Ti2SiSn (P63/mmc)

Ti2SiSn was derived from Ti2CSn (P63/mmc) by replacing C by Si.

The DFT code relaxed the cell in PBEsol, with the DFT code's soft PAW datasets, plane waves to 420 eV, Gaussian smearing of 0.1 eV. A copy was also relaxed with the machine-learned potential PET-MAD-S 1.6 and r2SCAN.

Computing times, on virtual CPUs of a shared Intel Xeon (Granite Rapids) server
Method | k-points | One run
PBEsol | 13×13×3 | 33 s on 1 CPU
r2SCAN | 13×13×3 | 35 s on 1 CPU
PET-MAD-S 1.6 | n/a | under 1 s on 1 CPU
One run is the wall time to compute the 8-atom cell from scratch, at fixed geometry with those k-points, plus any analysis of its bands, orbitals and charges, which differs between methods.

The resistivity is only the part that phonons cause in a perfect, ordered crystal, by the Boltzmann equation with harmonic phonons and no thermal expansion. In tests, half of 39 compounds measured 1.2 to 2 times PBEsol's, in part from their defects. A third measured more, carbides often several times as much, and a few somewhat less. The mean over directions is the inverse of the mean conductivity, and is near a polycrystal's value.

data_Ti2SiSn
_symmetry_space_group_name_H-M 'P63/mmc'
_symmetry_Int_Tables_number 194
_cell_length_a 3.435
_cell_length_b 3.435
_cell_length_c 14.179
_cell_angle_alpha 90
_cell_angle_beta 90
_cell_angle_gamma 120
loop_
_atom_site_label
_atom_site_fract_x
_atom_site_fract_y
_atom_site_fract_z
Si1 0 0 0
Ti1 0.3333 0.6667 0.1021
Sn1 0.6667 0.3333 0.25

Property | Method and value
Formation energy (eV/atom) | PBEsol gives −0.440, PET-MAD-S 1.6 gives −0.407, r2SCAN gives −0.394
Volume per atom (Å³) | PBEsol gives 18.11, PET-MAD-S 1.6 gives 18.52, r2SCAN gives 18.64
Resistivity from phonons at 300 K (mean over directions), in μΩ cm | PBEsol gives 24.6
Bulk modulus (GPa) | PBEsol gives 106, PET-MAD-S 1.6 gives 104, r2SCAN gives 103

It has no band gap in PBEsol, and the states at the Fermi level are mainly Ti d.

At 0 K, PBEsol finds no imaginary vibration in a supercell of 144 atoms.